Relaxed structures: Ga5AsSb4

In Ga5AsSb4, every Ga atom was replaced by Al or In. Each began in the structure of Ga5AsSb4, and the atoms and the lattice relaxed within its symmetry.

In5AsSb4 (I-4m2), held on the lattice of Ga5AsSb4, relaxed in r2SCAN (VASP):
{"group": "I-4m2", "cell": {"a": 4.28, "c": 30.124}, "sites": [["As", "2c", 0, 0.5, 0.25], ["In", "2a", 0, 0, 0], ["In", "4e", 0, 0, 0.206], ["In", "4e", 0, 0, 0.397], ["Sb", "4f", 0, 0.5, 0.0515], ["Sb", "4f", 0, 0.5, 0.6544]]}

In5AsSb4 (I-4m2), held on the lattice of Ga5AsSb4, relaxed in PBEsol (VASP):
{"group": "I-4m2", "cell": {"a": 4.27, "c": 29.995}, "sites": [["As", "2c", 0, 0.5, 0.25], ["In", "2a", 0, 0, 0], ["In", "4e", 0, 0, 0.2059], ["In", "4e", 0, 0, 0.397], ["Sb", "4f", 0, 0.5, 0.0515], ["Sb", "4f", 0, 0.5, 0.6544]]}
